Relaxed structures from a DFT study of interstitial Ru in PbTiO3 (P4mm)

They can include metastable forms and reference structures, such as a clean host or a free molecule. Learned potentials proposed many of the starting structures, and made any amorphous part.

A periodic cell (O36Pb12RuTi12, charge +5, atomic moments summing to 0.9 μB), relaxed in r2SCAN:
61
Lattice="7.6846 -3.8423 4.4826 3.8423 7.6846 -4.4826 -3.8423 7.6846 4.4826" pbc="T T T"
O 3.803 5.736 -2.775
O 6.11 6.227 -1.064
O 1.949 2.112 -0.469
O 1.894 5.661 -0.524
O 1.921 9.601 -0.534
Pb 3.962 7.672 -0.066
Pb 11.268 3.803 -0.01
Pb 3.859 3.879 -0.024
Pb 7.582 3.842 0.109
Pb -0.039 7.712 0.103
Pb 7.722 7.704 0.616
O 1.972 0.011 1.25
O 3.938 1.702 1.515
O 3.892 9.548 1.512
O 3.889 5.817 1.555
O 1.883 7.687 1.603
O 2.041 11.538 1.596
O -0.04 1.884 1.707
Ti 1.811 2.005 1.705
O 2.004 3.841 1.674
O -0.039 9.637 1.73
Ti 1.805 13.374 1.67
O 9.507 3.783 1.768
O 5.655 3.851 1.813
O -0.032 5.772 1.751
O 7.614 5.771 1.815
O 5.785 7.687 1.765
O 7.543 1.816 1.864
Ti 1.984 5.797 2.018
Ti 1.979 9.59 1.973
Ti 9.509 1.881 2.201
Ti 9.579 5.67 2.198
Ti -1.91 5.833 2.23
Ti 5.657 9.628 2.232
Ti 5.666 5.738 2.265
O 5.459 -0.001 2.384
Ti 5.728 2.014 2.356
Ru 3.456 -0.024 2.551
O 2.248 1.434 3.439
O 2 9.54 3.734
O 2.005 5.86 3.775
Pb 0.163 7.746 3.94
O -1.875 5.669 4.007
O 5.586 5.772 4.028
O 5.551 9.657 3.993
O 5.657 -2.166 4.068
O 5.69 2.1 4.137
Pb 0.052 3.831 4.429
Pb 7.531 0.139 4.52
Pb 7.546 7.557 4.546
Pb 3.81 3.86 4.636
Pb 3.806 7.69 4.566
O 0.117 5.994 5.965
O 1.836 3.837 6.225
O 5.721 7.693 6.166
O 5.734 -0.01 6.263
O 3.788 1.918 6.312
O 3.741 5.852 6.343
O 5.694 3.896 6.394
Ti 5.704 5.838 6.713
Ti 1.906 5.687 6.785

A periodic cell (O36Pb12RuTi12, charge +5, atomic moments summing to 2.8 μB), relaxed in r2SCAN:
61
Lattice="7.6846 -3.8423 4.4826 3.8423 7.6846 -4.4826 -3.8423 7.6846 4.4826" pbc="T T T"
O 3.792 5.701 -2.761
O 6.203 6.224 -1.155
O 1.941 2.11 -0.456
O 1.894 5.67 -0.513
O 1.929 9.592 -0.49
O 9.467 5.509 -0.411
Pb 3.97 7.667 -0.062
Pb 11.231 3.81 -0.01
Pb 3.875 3.871 -0.04
Pb 7.581 3.84 0.125
Pb -0.055 7.705 0.104
Pb 7.702 7.689 0.619
O 1.907 0.014 1.247
O 3.975 1.636 1.429
O 3.897 5.811 1.519
O 3.914 9.547 1.474
O 1.901 7.685 1.582
O 2.071 11.531 1.586
Ti 1.775 13.343 1.616
O -0.057 1.909 1.721
Ti 1.769 2.026 1.655
O 2.026 3.846 1.66
O -0.034 9.644 1.74
O 5.604 3.833 1.817
O 9.534 3.788 1.789
O -0.034 5.787 1.764
O 7.549 1.846 1.877
O 7.598 5.722 1.91
O 5.752 7.681 1.866
Ti 2.011 9.59 1.941
Ti 1.998 5.789 1.986
Ti 9.509 1.886 2.213
Ti 9.553 5.688 2.244
Ti 5.66 5.731 2.294
Ti 5.662 9.629 2.259
Ru 3.451 -0.006 2.413
Ti 5.747 2.006 2.364
O 5.515 0.005 2.499
O 2.331 1.452 3.357
O 2.03 5.864 3.746
O 2.042 9.531 3.703
Pb 0.197 7.736 3.816
O -1.888 5.677 4.037
O 5.52 9.678 4.02
O 5.684 2.123 4.145
O 5.557 5.748 4.06
Pb 0.082 3.825 4.41
Pb 7.48 0.152 4.534
Pb 7.512 7.532 4.543
Pb 3.8 7.691 4.566
Pb 3.808 3.852 4.655
O 0.138 6.074 5.878
O 1.788 3.855 6.236
O 5.701 7.689 6.173
O 5.751 -0.002 6.346
O 3.774 1.965 6.387
O 5.706 3.899 6.402
O 3.74 5.828 6.369
Ti 5.749 1.972 6.737
Ti 5.701 5.832 6.72
Ti 1.916 5.704 6.793

A periodic cell (O69Pb23RuTi23, charge +2), relaxed in r2SCAN:
116
Lattice="-11.5269 3.8423 0 0 -11.5269 4.4826 -3.8423 7.6846 8.9651" pbc="T T T"
Pb -11.548 3.85 0.073
O -9.599 -0.039 1.645
O -1.912 -0.001 1.624
O -11.523 1.904 1.647
O -7.676 1.891 1.634
O -3.845 1.907 1.64
O -3.847 -1.929 1.653
O -5.754 -0.022 1.668
O -9.597 3.837 1.733
Ti -9.598 1.852 2.043
Ti -9.603 -1.948 2.132
Ti -5.762 -1.943 2.14
Ti -1.928 -1.934 2.052
Ti -5.757 1.904 2.064
Ti -1.923 1.918 2.058
O -1.923 -1.832 3.839
O -1.916 1.825 3.845
Ru -9.596 3.831 3.831
O -9.593 -5.771 3.943
O -5.754 -5.762 3.936
O -1.934 -5.777 3.902
O -9.595 -1.898 3.895
O -5.748 -1.933 3.9
O -9.6 1.746 3.873
O -5.767 1.981 3.85
O -9.603 5.915 3.89
Pb -7.639 -7.686 4.55
Pb -3.819 -7.678 4.552
Pb -11.524 -3.808 4.562
Pb -7.679 -3.81 4.573
Pb -3.849 -3.849 4.588
Pb -11.527 0.006 4.569
Pb -7.717 0.002 4.578
Pb -3.979 -0.027 4.578
Pb -12.04 3.827 4.56
Pb -7.158 3.83 4.565
Pb -3.696 3.851 4.591
O -9.602 3.829 5.941
O -5.779 -7.7 6.127
O -11.525 -5.758 6.128
O -7.68 -5.755 6.138
O -3.844 -5.774 6.149
O -9.607 -3.812 6.148
O -1.984 -0.017 6.136
O -11.576 1.944 6.137
O -5.696 3.828 6.146
O -11.569 5.715 6.142
O -7.634 5.716 6.145
O -1.927 -7.689 6.17
O -5.762 -3.855 6.188
O -1.94 -3.852 6.18
O -11.532 -1.912 6.171
O -7.683 -1.919 6.19
O -3.854 -1.931 6.18
O -9.608 0.014 6.157
O -5.758 -0.016 6.205
O -7.642 1.943 6.15
O -3.841 1.909 6.203
O -13.443 7.677 6.221
Ti -9.598 -5.707 6.541
Ti -9.609 1.944 6.538
Ti -9.604 5.719 6.53
Ti -5.752 -5.774 6.562
Ti -1.917 -5.776 6.62
Ti -9.608 -1.904 6.63
Ti -1.951 -1.993 6.66
Ti -5.772 -1.949 6.662
Ti -5.75 1.857 6.677
Ti -13.465 5.789 6.672
Ti -5.733 5.805 6.663
O -5.761 -5.871 8.348
O -9.611 2.006 8.29
O -9.607 5.645 8.281
O -13.457 -1.936 8.382
O -9.615 -1.934 8.391
O -5.764 -1.942 8.417
O -13.467 1.876 8.414
O -5.765 1.892 8.427
O -13.452 5.735 8.421
O -5.755 5.764 8.419
O -13.43 9.608 8.445
Pb -7.722 3.81 9.048
Pb -11.506 7.634 9.042
Pb -7.709 7.661 9.029
Pb -7.685 -3.852 9.073
Pb -11.49 -3.849 9.072
Pb -3.813 -3.846 9.104
Pb -11.52 -0.009 9.094
Pb -7.694 -0.013 9.089
Pb -3.846 -0.03 9.103
Pb -11.514 3.812 9.067
Pb -3.855 3.799 9.069
O -11.513 5.743 10.648
O -3.822 -5.776 10.687
O -9.607 -3.869 10.652
O -5.751 -3.855 10.696
O -11.525 -1.931 10.677
O -7.686 -1.94 10.67
O -3.838 -1.94 10.689
O -13.438 -0.013 10.691
O -9.606 -0.006 10.67
O -5.77 -0.016 10.672
O -11.518 1.908 10.678
O -7.696 1.909 10.659
O -3.846 1.904 10.669
O -13.448 3.821 10.685
O -9.601 3.825 10.655
O -5.766 3.835 10.664
Ti -9.601 -1.934 11.119
Ti -5.763 -1.919 11.126
Ti -13.437 1.915 11.143
Ti -9.603 1.916 11.14
Ti -5.772 1.915 11.107
Ti -13.429 -1.911 11.167
O -9.607 -1.935 12.879
O -5.766 -1.921 12.888

A periodic cell (O69Pb23RuTi23, charge +4, atomic moments summing to 3.8 μB), relaxed in r2SCAN:
116
Lattice="-11.5269 3.8423 0 0 -11.5269 4.4826 -3.8423 7.6846 8.9651" pbc="T T T"
O -5.766 0.005 1.644
O -3.863 -1.904 1.657
O -9.615 -0.018 1.66
O -7.672 1.931 1.661
O -3.85 1.913 1.662
O -1.909 0.002 1.782
O -11.529 1.931 1.787
Ru -11.522 3.845 1.811
O -9.608 3.843 1.785
Ti -9.618 -1.947 2.118
Ti -5.801 -1.915 2.118
Ti -9.476 1.779 2.15
Ti -5.761 1.92 2.132
Ti -2.065 -2.054 2.152
Ti -2.047 2.061 2.157
O -9.605 -5.778 3.864
O -5.762 -5.792 3.881
O -1.889 -5.791 3.882
O -9.632 -1.957 3.879
O -2.017 -2.009 3.897
O -5.788 -1.937 3.879
O -9.519 1.833 3.895
O -5.761 1.908 3.886
O -2.012 2.002 3.901
O -9.519 5.855 3.905
Pb -7.613 -7.667 4.502
Pb -3.867 -7.626 4.535
Pb -11.517 -3.772 4.51
Pb -7.623 -3.791 4.553
Pb -3.862 -3.848 4.601
Pb -11.528 -0.007 4.572
Pb -7.66 -0.024 4.597
Pb -3.873 -0.019 4.579
Pb -7.68 3.811 4.556
Pb -3.855 3.846 4.579
Pb -11.533 3.836 4.777
O -11.528 1.94 6.137
O -13.438 3.837 6.132
O -9.617 3.842 6.125
O -11.529 5.747 6.124
O -5.757 -7.687 6.152
O -1.904 -7.664 6.164
O -7.654 -5.779 6.165
O -3.828 -5.772 6.188
O -5.764 -3.854 6.197
O -9.607 -3.825 6.163
O -1.913 -3.842 6.187
O -11.521 -1.926 6.16
O -7.684 -1.933 6.188
O -3.852 -1.928 6.199
O -9.612 0.001 6.187
O -5.761 -0.014 6.194
O -7.68 1.924 6.185
O -3.849 1.915 6.173
O -5.762 3.823 6.163
O -7.692 5.762 6.163
O -13.442 7.678 6.163
O -11.52 -5.768 6.277
Ti -1.901 -5.734 6.641
Ti -9.456 -5.624 6.64
Ti -9.603 -1.892 6.635
Ti -1.946 -1.939 6.622
Ti -9.582 1.905 6.608
Ti -5.763 1.902 6.628
Ti -5.812 5.705 6.583
Ti -13.479 5.775 6.594
Ti -9.594 5.795 6.585
Ti -5.724 -5.773 6.654
Ti -5.769 -1.929 6.664
O -5.736 5.788 8.346
O -13.46 9.629 8.349
O -5.744 -5.768 8.414
O -13.439 -1.906 8.4
O -9.607 -1.916 8.393
O -5.753 -1.935 8.426
O -13.457 1.909 8.382
O -9.589 1.929 8.37
O -5.733 1.938 8.389
O -13.483 5.781 8.355
O -9.603 5.802 8.351
Pb -11.509 -3.832 9.032
Pb -3.829 -3.836 8.951
Pb -11.505 0.009 9.041
Pb -7.699 0.016 9.038
Pb -3.838 -0.001 9.026
Pb -11.514 3.848 9.021
Pb -7.729 3.803 9.01
Pb -3.85 3.779 8.974
Pb -11.498 7.644 8.996
Pb -7.746 7.687 8.979
Pb -7.669 -3.82 9.059
O -11.513 -1.909 10.633
O -7.69 -1.921 10.646
O -9.599 0.011 10.639
O -5.753 0.009 10.631
O -11.509 1.928 10.622
O -7.675 1.933 10.632
O -3.841 1.924 10.619
O -13.449 3.848 10.615
O -5.754 3.831 10.627
O -9.606 3.853 10.62
O -11.538 5.769 10.62
O -3.839 -5.725 10.696
O -9.611 -3.833 10.654
O -5.718 -3.846 10.693
O -3.834 -1.962 10.686
O -13.479 0.003 10.685
Ti -13.393 -1.961 11.068
Ti -9.602 -1.905 11.086
Ti -5.802 -1.869 11.059
Ti -9.588 1.932 11.078
Ti -5.756 1.904 11.087
Ti -13.388 1.965 11.065
Pb -3.858 -3.848 12.426
O -5.734 -1.941 12.823
O -9.603 -1.909 12.852

A periodic cell (O69Pb23RuTi23), relaxed in r2SCAN:
116
Lattice="-11.5269 3.8423 0 0 -11.5269 4.4826 -3.8423 7.6846 8.9651" pbc="T T T"
O -3.846 -1.952 1.675
O -9.581 -0.006 1.671
O -5.742 -0.007 1.668
O -7.676 1.891 1.672
O -3.852 1.948 1.671
O -2.068 -0.006 1.817
O -11.528 1.772 1.823
O -9.468 3.833 1.806
Ru -11.531 3.834 1.904
Ti -9.6 -1.907 2.116
Ti -5.751 -1.925 2.13
Ti -5.766 1.914 2.128
Ti -1.936 -1.938 2.227
Ti -9.591 1.901 2.217
Ti -1.936 1.928 2.212
O -9.648 -5.8 3.799
O -5.785 -5.781 3.879
O -1.911 -5.771 3.885
O -9.612 -1.931 3.877
O -5.749 -1.928 3.891
O -5.768 1.91 3.889
O -1.988 -1.988 3.985
O -9.543 1.854 3.975
O -1.982 1.975 3.969
O -9.553 5.812 3.968
Pb -3.855 3.821 4.55
Pb -7.675 -7.69 4.568
Pb -3.84 -7.694 4.59
Pb -7.687 -3.854 4.586
Pb -3.853 -3.859 4.598
Pb -11.524 -3.835 4.562
Pb -11.532 -0.02 4.604
Pb -7.68 -0.015 4.583
Pb -3.855 -0.009 4.603
Pb -7.697 3.818 4.581
Pb -11.534 3.835 4.693
O -5.79 -7.69 6.146
O -1.942 -7.687 6.146
O -7.686 -5.747 6.144
O -9.583 -3.845 6.149
O -3.857 -5.779 6.174
O -1.934 -3.867 6.192
O -5.768 -3.849 6.176
O -11.528 -1.941 6.155
O -7.679 -1.926 6.158
O -3.853 -1.941 6.192
O -9.599 -0.022 6.175
O -5.753 -0.005 6.174
O -11.528 1.886 6.203
O -7.677 1.898 6.175
O -3.855 1.936 6.177
O -13.478 3.839 6.209
O -9.582 3.837 6.2
O -5.781 3.834 6.151
O -11.528 5.785 6.201
O -7.687 5.77 6.156
O -13.457 7.682 6.153
O -11.529 -5.63 6.284
Ti -5.784 5.751 6.536
Ti -5.783 -5.776 6.615
Ti -1.925 -5.79 6.619
Ti -9.601 -1.938 6.612
Ti -5.77 -1.925 6.623
Ti -1.93 -1.938 6.627
Ti -9.594 1.903 6.62
Ti -5.766 1.917 6.623
Ti -13.463 5.772 6.623
Ti -9.598 5.776 6.617
Ti -9.597 -5.759 6.693
O -5.708 5.817 8.302
O -13.505 9.651 8.3
O -5.798 -5.788 8.375
O -13.436 -1.962 8.378
O -9.609 -1.941 8.37
O -5.782 -1.911 8.383
O -13.444 1.915 8.386
O -9.591 1.908 8.379
O -5.761 1.933 8.382
O -13.465 5.793 8.381
O -9.585 5.782 8.376
Pb -7.697 -3.835 9.03
Pb -3.843 -3.842 8.979
Pb -11.515 0 9.02
Pb -7.704 0.026 9.041
Pb -3.836 0.027 9.021
Pb -11.498 3.868 9.042
Pb -11.513 -3.853 9.06
Pb -7.679 3.849 9.074
Pb -3.843 3.842 9.057
Pb -11.527 7.689 9.07
Pb -7.698 7.684 9.058
O -3.841 -1.9 10.546
O -3.845 -5.768 10.563
O -5.771 -3.836 10.561
O -11.52 -1.933 10.624
O -7.694 -1.901 10.621
O -13.436 -0.001 10.554
O -9.62 -0.001 10.629
O -5.764 0.019 10.611
O -11.518 1.925 10.601
O -7.691 1.911 10.64
O -3.84 1.929 10.634
O -9.61 3.836 10.632
O -5.787 3.835 10.644
O -13.437 3.86 10.6
O -11.514 5.762 10.631
O -9.589 -3.833 10.654
Ti -13.435 -1.941 11.016
Ti -5.782 -1.889 11.001
Ti -13.427 1.948 10.996
Ti -9.606 -1.917 11.088
Ti -9.605 1.917 11.084
Ti -5.763 1.934 11.089
Pb -3.845 -3.828 12.723
O -5.713 -1.958 12.768
O -9.606 -1.918 12.848

A periodic cell (O69Pb23RuTi23, charge +1, atomic moments summing to 0.9 μB), relaxed in r2SCAN:
116
Lattice="-11.5269 3.8423 0 0 -11.5269 4.4826 -3.8423 7.6846 8.9651" pbc="T T T"
O -3.854 -1.955 1.677
O -9.581 -0.012 1.682
O -5.747 -0.009 1.684
O -7.675 1.889 1.684
O -3.86 1.951 1.68
O -2.068 -0.002 1.845
O -9.467 3.841 1.85
O -11.531 1.78 1.85
Ru -11.531 3.845 1.954
Ti -9.602 -1.911 2.145
Ti -5.76 -1.93 2.144
Ti -5.768 1.918 2.143
Ti -1.956 -1.953 2.225
Ti -9.578 1.888 2.22
Ti -1.956 1.947 2.216
O -9.661 -5.809 3.848
O -5.779 -5.775 3.906
O -1.917 -5.761 3.905
O -9.614 -1.923 3.904
O -5.753 -1.931 3.904
O -5.765 1.914 3.904
O -2.009 -2.002 3.979
O -9.528 1.84 3.974
O -2.008 1.995 3.97
O -9.535 5.842 3.979
Pb -7.67 -7.677 4.595
Pb -3.855 -7.672 4.611
Pb -3.861 -3.856 4.615
Pb -11.527 -3.826 4.587
Pb -7.676 -3.837 4.614
Pb -11.538 -0.024 4.604
Pb -7.677 -0.02 4.601
Pb -3.865 -0.016 4.599
Pb -7.695 3.814 4.582
Pb -3.854 3.821 4.576
Pb -11.538 3.834 4.738
O -5.79 -7.679 6.184
O -1.953 -7.675 6.169
O -3.858 -5.767 6.207
O -7.678 -5.734 6.176
O -1.926 -3.857 6.213
O -9.581 -3.833 6.17
O -5.767 -3.838 6.21
O -11.532 -1.939 6.186
O -7.682 -1.918 6.193
O -3.853 -1.924 6.215
O -9.614 -0.013 6.195
O -5.761 -0.004 6.197
O -11.533 1.923 6.165
O -7.682 1.914 6.195
O -3.853 1.92 6.191
O -13.446 3.837 6.167
O -9.619 3.838 6.155
O -5.768 3.832 6.178
O -11.535 5.752 6.157
O -7.69 5.765 6.184
O -13.453 7.681 6.185
O -11.531 -5.62 6.327
Ti -1.927 -5.781 6.65
Ti -9.608 -1.93 6.638
Ti -1.941 -1.943 6.634
Ti -9.593 1.899 6.618
Ti -5.767 1.912 6.642
Ti -5.79 5.739 6.565
Ti -13.474 5.772 6.623
Ti -9.6 5.784 6.613
Ti -5.778 -5.764 6.658
Ti -9.583 -5.736 6.707
Ti -5.773 -1.918 6.662
O -5.692 5.829 8.334
O -13.517 9.671 8.341
O -5.788 -5.771 8.421
O -13.446 -1.947 8.413
O -9.612 -1.938 8.398
O -5.774 -1.914 8.424
O -13.449 1.917 8.395
O -9.608 1.911 8.377
O -5.756 1.921 8.401
O -13.467 5.767 8.38
O -9.607 5.77 8.371
Pb -3.839 -3.833 8.994
Pb -11.517 -3.846 9.062
Pb -7.698 -3.827 9.062
Pb -11.511 0.005 9.055
Pb -7.706 0.026 9.064
Pb -3.842 0.028 9.056
Pb -7.691 3.838 9.082
Pb -3.844 3.83 9.073
Pb -11.506 3.863 9.059
Pb -11.521 7.681 9.085
Pb -7.71 7.684 9.07
O -3.843 -5.736 10.643
O -5.739 -3.837 10.646
O -3.842 -1.934 10.631
O -13.472 0.003 10.633
O -5.761 0.014 10.647
O -11.522 1.919 10.635
O -9.613 3.832 10.644
O -5.792 3.831 10.649
O -13.448 3.855 10.635
O -11.52 5.758 10.649
O -9.61 -3.832 10.675
O -11.524 -1.915 10.653
O -7.695 -1.911 10.661
O -9.616 0.002 10.65
O -7.693 1.912 10.656
O -3.842 1.929 10.656
Ti -13.422 1.955 11.048
Ti -13.423 -1.943 11.056
Ti -9.609 -1.911 11.116
Ti -5.79 -1.882 11.053
Ti -9.605 1.92 11.112
Ti -5.766 1.932 11.11
Pb -3.86 -3.858 12.695
O -5.701 -1.972 12.819
O -9.611 -1.913 12.875

A periodic cell (O69Pb23RuTi23, charge +3, atomic moments summing to 2.8 μB), relaxed in r2SCAN:
116
Lattice="-11.5269 3.8423 0 0 -11.5269 4.4826 -3.8423 7.6846 8.9651" pbc="T T T"
O -5.771 0 1.647
O -3.856 -1.907 1.655
O -9.592 -0.03 1.656
O -7.686 1.928 1.659
O -3.85 1.915 1.659
O -1.918 0.002 1.79
O -11.534 1.826 1.796
Ru -11.529 3.844 1.827
O -9.613 3.844 1.792
Ti -9.618 -1.946 2.121
Ti -5.79 -1.922 2.116
Ti -5.769 1.919 2.119
Ti -2.026 -2.052 2.168
Ti -9.523 1.783 2.162
Ti -2.016 2.056 2.166
O -9.627 -5.78 3.846
O -5.776 -5.787 3.885
O -1.918 -5.776 3.883
O -2.017 -2.015 3.916
O -9.617 -1.945 3.879
O -5.78 -1.935 3.876
O -9.528 1.828 3.91
O -5.767 1.911 3.875
O -2.013 2.01 3.914
O -9.533 5.857 3.924
Pb -7.646 -7.671 4.533
Pb -3.876 -7.636 4.546
Pb -11.527 -3.82 4.533
Pb -7.643 -3.803 4.561
Pb -3.873 -3.85 4.596
Pb -11.535 -0.015 4.57
Pb -7.668 -0.025 4.588
Pb -3.876 -0.016 4.576
Pb -7.691 3.81 4.556
Pb -3.86 3.839 4.572
Pb -11.539 3.83 4.737
O -11.534 1.933 6.144
O -13.445 3.838 6.134
O -9.623 3.842 6.129
O -11.536 5.749 6.13
O -5.766 -7.686 6.154
O -1.943 -7.653 6.153
O -7.678 -5.776 6.163
O -3.846 -5.763 6.184
O -9.588 -3.814 6.156
O -5.78 -3.847 6.193
O -1.923 -3.841 6.184
O -11.529 -1.932 6.165
O -7.686 -1.921 6.181
O -3.857 -1.927 6.194
O -9.616 0.001 6.176
O -5.763 -0.009 6.18
O -7.686 1.921 6.174
O -3.855 1.917 6.166
O -5.771 3.826 6.154
O -7.698 5.763 6.155
O -13.452 7.68 6.159
O -11.528 -5.666 6.278
Ti -5.749 -5.769 6.642
Ti -1.914 -5.734 6.631
Ti -9.61 -1.891 6.627
Ti -1.946 -1.935 6.62
Ti -9.592 1.905 6.604
Ti -5.769 1.904 6.623
Ti -5.81 5.718 6.561
Ti -13.481 5.774 6.597
Ti -9.603 5.791 6.587
Ti -9.515 -5.629 6.657
Ti -5.775 -1.921 6.652
O -5.73 5.795 8.327
O -13.48 9.636 8.338
O -5.768 -5.769 8.403
O -13.447 -1.911 8.392
O -9.613 -1.915 8.385
O -5.763 -1.924 8.414
O -13.458 1.915 8.38
O -9.599 1.926 8.365
O -5.757 1.926 8.381
O -13.471 5.767 8.355
O -9.605 5.79 8.351
Pb -11.518 -3.838 9.031
Pb -3.835 -3.83 8.954
Pb -11.509 0.008 9.04
Pb -7.711 0.023 9.033
Pb -3.845 0.024 9.024
Pb -7.725 3.808 9.024
Pb -3.852 3.827 9.005
Pb -11.514 3.854 9.032
Pb -11.507 7.651 9.014
Pb -7.74 7.684 9.003
Pb -7.684 -3.817 9.052
O -11.52 -1.913 10.632
O -7.697 -1.913 10.641
O -9.612 0.007 10.638
O -5.76 0.011 10.624
O -11.515 1.928 10.618
O -7.688 1.917 10.633
O -3.847 1.931 10.632
O -13.457 3.848 10.608
O -9.6 3.846 10.623
O -5.788 3.819 10.622
O -11.534 5.758 10.62
O -3.844 -5.723 10.673
O -9.612 -3.832 10.653
O -5.731 -3.841 10.672
O -3.84 -1.957 10.661
O -13.479 0.003 10.663
Ti -5.803 -1.869 11.043
Ti -13.402 1.961 11.046
Ti -13.404 -1.955 11.056
Ti -9.609 -1.908 11.089
Ti -9.598 1.924 11.085
Ti -5.765 1.905 11.09
Pb -3.874 -3.846 12.495
O -5.725 -1.944 12.81
O -9.61 -1.911 12.854

A periodic cell (O69Pb23RuTi23, charge +6, atomic moments summing to 1.9 μB), relaxed in r2SCAN:
116
Lattice="-11.5269 3.8423 0 0 -11.5269 4.4826 -3.8423 7.6846 8.9651" pbc="T T T"
O -9.524 3.855 1.22
O -7.569 2.194 1.456
O -3.878 -1.889 1.636
O -1.984 0.051 1.626
Ti -9.738 1.83 1.608
O -11.555 1.985 1.635
O -9.548 0.01 1.666
O -5.84 0.025 1.661
O -3.922 2.049 1.721
Ti -9.609 -1.936 2.096
Ti -5.791 -1.932 2.085
Ti -1.984 -1.909 2.072
Ti -1.965 1.953 2.115
Ti -5.723 1.831 2.235
Ru -8.018 3.851 2.48
O -9.191 2.438 3.343
O -9.176 5.26 3.356
O -5.699 -5.864 3.784
O -1.932 -5.765 3.832
O -1.964 -1.951 3.831
O -9.596 -1.951 3.856
O -5.819 -1.92 3.855
O -1.932 1.942 3.866
O -9.617 -5.643 4.001
O -5.783 1.705 3.997
Pb -3.764 -7.671 4.436
Pb -11.627 -3.676 4.424
Pb -7.602 -3.691 4.433
Pb -3.832 -3.843 4.525
Pb -3.817 -0.06 4.544
Pb -7.673 -0.005 4.542
Pb -11.502 3.824 4.491
Pb -11.587 -0.01 4.558
Pb -3.811 3.837 4.563
Pb -7.61 3.804 5.061
O -7.564 -6.023 5.942
O -1.907 -7.675 6.099
O -11.545 -5.771 6.138
Ti -9.72 -5.643 6.106
O -5.838 -3.863 6.143
O -1.926 -3.876 6.11
O -11.52 -1.919 6.106
O -7.683 -1.899 6.139
O -11.512 1.932 6.105
O -13.444 3.816 6.124
O -9.567 3.823 6.133
O -11.493 5.717 6.089
O -13.424 7.67 6.135
O -3.887 -5.853 6.201
O -9.539 -3.827 6.162
O -3.856 -1.97 6.152
O -9.613 0.033 6.166
O -5.766 -0.037 6.211
O -7.698 1.923 6.199
O -3.821 1.914 6.169
O -5.737 3.83 6.177
O -7.69 5.729 6.152
Ti -1.911 -5.782 6.61
Ti -9.596 -1.883 6.6
Ti -5.761 -1.942 6.634
Ti -1.938 -1.928 6.586
Ti -5.684 1.818 6.605
Ti -13.427 5.725 6.571
Ti -9.65 5.79 6.641
Ti -5.709 5.845 6.596
Ti -5.689 -5.67 6.707
Ti -9.676 1.875 6.696
O -6.054 -7.679 6.869
O -13.448 1.902 8.343
O -13.406 5.761 8.332
O -13.415 -1.968 8.368
O -5.752 -1.994 8.394
O -9.634 -1.912 8.357
O -9.69 1.896 8.448
O -5.689 1.903 8.37
O -9.668 5.811 8.399
O -5.756 5.835 8.361
O -5.729 -5.538 8.469
O -13.45 9.489 8.469
Pb -3.974 3.694 8.895
Pb -11.484 7.561 8.928
Pb -7.655 -3.852 8.972
Pb -11.588 -3.793 9.028
Pb -11.566 -0.008 9.044
Pb -7.674 -0.008 8.982
Pb -3.815 -0.037 9.032
Pb -11.582 3.801 9.044
Pb -7.703 3.871 9.031
Pb -7.745 7.725 9.007
Pb -3.796 -3.809 9.073
O -7.667 -1.924 10.54
O -9.59 -3.893 10.603
O -9.634 -0.013 10.578
O -5.756 0.014 10.619
O -7.666 1.926 10.553
O -3.834 1.953 10.601
O -13.465 3.831 10.644
O -9.606 3.85 10.62
O -5.777 3.866 10.566
O -11.543 5.748 10.602
O -3.817 -5.785 10.689
O -5.765 -3.826 10.687
O -11.548 -1.945 10.666
O -3.832 -1.927 10.683
O -11.566 1.904 10.713
O -13.433 -0.012 10.822
Ti -9.558 -1.944 10.972
Ti -5.777 -1.88 11.042
Ti -9.568 1.932 10.988
Ti -5.765 1.939 11.015
Ti -13.455 -1.96 11.158
Ti -13.47 1.952 11.171
O -9.536 -1.847 12.73
O -5.834 -1.875 12.82
Pb -11.376 0.015 12.819
Pb -4.1 -3.794 13.354
